Relaxed structures: InAlBAs3

The B and Al atoms of InAlBAs3 were arranged in different patterns on the sites that they share. All patterns used one cell of 24 atoms with 8 of these sites, and the atoms and the lattice relaxed.

InAlBAs3 (P3m1), P3m1 order with 33% unlike pairs, relaxed in r2SCAN (VASP):
{"group": "P3m1", "cell": {"a": 3.907, "c": 9.811}, "sites": [["Al", "1b", "1/3", "2/3", 0.3163], ["As", "1a", 0, 0, 0.2259], ["As", "1b", "1/3", "2/3", 0.5626], ["As", "1c", "2/3", "1/3", 0.9491], ["B", "1a", 0, 0, 0.0144], ["In", "1c", "2/3", "1/3", 0.6818]]}

InAlBAs3 (P3m1), P3m1 order with 33% unlike pairs, relaxed in PBEsol (GPAW):
{"group": "P3m1", "cell": {"a": 3.885, "c": 9.811}, "sites": [["Al", "1b", "1/3", "2/3", 0.3167], ["As", "1a", 0, 0, 0.224], ["As", "1b", "1/3", "2/3", 0.5636], ["As", "1c", "2/3", "1/3", 0.9496], ["B", "1a", 0, 0, 0.0128], ["In", "1c", "2/3", "1/3", 0.6834]]}

InAlBAs3 (Pm), Pm order with 67% unlike pairs, relaxed in r2SCAN (VASP):
{"group": "Pm", "cell": {"a": 6.817, "b": 3.88, "c": 9.676, "beta": 91.02}, "sites": [["Al", "1b", 0.5051, 0.5, 0.0169], ["Al", "1b", 0.8323, 0.5, 0.3155], ["As", "1a", 0.0258, 0, 0.2326], ["As", "1a", 0.3238, 0, 0.5429], ["As", "1a", 0.7037, 0, 0.9454], ["As", "1b", 0.152, 0.5, 0.94], ["As", "1b", 0.4698, 0.5, 0.2648], ["As", "1b", 0.8308, 0.5, 0.5612], ["B", "1a", 0.0111, 0, 0.013], ["B", "1a", 0.3217, 0, 0.3258], ["In", "1a", 0.658, 0, 0.6717], ["In", "1b", 0.1659, 0.5, 0.6703]]}

InAlBAs3 (Pm), Pm order with 67% unlike pairs, relaxed in PBEsol (GPAW):
{"group": "Pm", "cell": {"a": 6.804, "b": 3.856, "c": 9.644, "beta": 91.13}, "sites": [["Al", "1b", 0.5061, 0.5, 0.0173], ["Al", "1b", 0.8307, 0.5, 0.3132], ["As", "1a", 0.0278, 0, 0.2313], ["As", "1a", 0.3229, 0, 0.5427], ["As", "1a", 0.7079, 0, 0.9461], ["As", "1b", 0.1518, 0.5, 0.9403], ["As", "1b", 0.4662, 0.5, 0.2665], ["As", "1b", 0.8302, 0.5, 0.561], ["B", "1a", 0.0142, 0, 0.0117], ["B", "1a", 0.3209, 0, 0.3257], ["In", "1a", 0.6565, 0, 0.673], ["In", "1b", 0.1649, 0.5, 0.6713]]}

InAlBAs3 (Pm), Pm order with 56% unlike pairs, relaxed in r2SCAN (VASP):
{"group": "Pm", "cell": {"a": 6.81, "b": 3.884, "c": 9.657, "beta": 90.32}, "sites": [["Al", "1a", 0.3325, 0, 0.329], ["Al", "1b", 0.5038, 0.5, 0.0061], ["As", "1a", 0.3306, 0, 0.579], ["As", "1a", 0.6983, 0, 0.9277], ["As", "1a", 0.9759, 0, 0.2396], ["As", "1b", 0.1331, 0.5, 0.9573], ["As", "1b", 0.53, 0.5, 0.2559], ["As", "1b", 0.8448, 0.5, 0.5286], ["B", "1a", 0.9832, 0, 0.0219], ["B", "1b", 0.8331, 0.5, 0.3138], ["In", "1a", 0.6845, 0, 0.6551], ["In", "1b", 0.1504, 0.5, 0.686]]}

InAlBAs3 (Pm), Pm order with 56% unlike pairs, relaxed in PBEsol (GPAW):
{"group": "Pm", "cell": {"a": 6.797, "b": 3.857, "c": 9.627, "beta": 90.34}, "sites": [["Al", "1a", 0.331, 0, 0.3288], ["Al", "1b", 0.5018, 0.5, 0.005], ["As", "1a", 0.3312, 0, 0.5808], ["As", "1a", 0.6998, 0, 0.9266], ["As", "1a", 0.9739, 0, 0.2393], ["As", "1b", 0.1296, 0.5, 0.9594], ["As", "1b", 0.5323, 0.5, 0.2562], ["As", "1b", 0.8474, 0.5, 0.5271], ["B", "1a", 0.9828, 0, 0.0214], ["B", "1b", 0.8348, 0.5, 0.3122], ["In", "1a", 0.6861, 0, 0.6548], ["In", "1b", 0.1492, 0.5, 0.6885]]}

InAlBAs3 (P3m1), P3m1 order with 50% unlike pairs, relaxed in r2SCAN (VASP):
{"group": "P3m1", "cell": {"a": 7.827, "c": 9.685}, "sites": [["Al", "1c", "2/3", "1/3", 0.6605], ["Al", "3d", 0.0079, 0.504, 0.9895], ["As", "1a", 0, 0, 0.7561], ["As", "1b", "1/3", "2/3", 0.0904], ["As", "1c", "2/3", "1/3", 0.4106], ["As", "3d", 0.0256, 0.5128, 0.7378], ["As", "3d", 0.1633, 0.3265, 0.464], ["As", "3d", 0.2985, 0.1493, 0.0549], ["B", "1a", 0, 0, 0.9754], ["B", "3d", 0.1716, 0.3432, 0.6766], ["In", "1b", "1/3", "2/3", 0.3583], ["In", "3d", 0.3158, 0.1579, 0.3267]]}

InAlBAs3 (P3m1), P3m1 order with 50% unlike pairs, relaxed in PBEsol (GPAW):
{"group": "P3m1", "cell": {"a": 7.792, "c": 9.663}, "sites": [["Al", "1c", "2/3", "1/3", 0.66], ["Al", "3d", 0.0081, 0.5041, 0.9896], ["As", "1a", 0, 0, 0.7552], ["As", "1b", "1/3", "2/3", 0.0938], ["As", "1c", "2/3", "1/3", 0.4079], ["As", "3d", 0.0274, 0.5137, 0.7369], ["As", "3d", 0.1627, 0.3254, 0.4653], ["As", "3d", 0.296, 0.148, 0.0542], ["B", "1a", 0, 0, 0.9746], ["B", "3d", 0.1706, 0.3413, 0.6781], ["In", "1b", "1/3", "2/3", 0.3607], ["In", "3d", 0.314, 0.157, 0.3251]]}
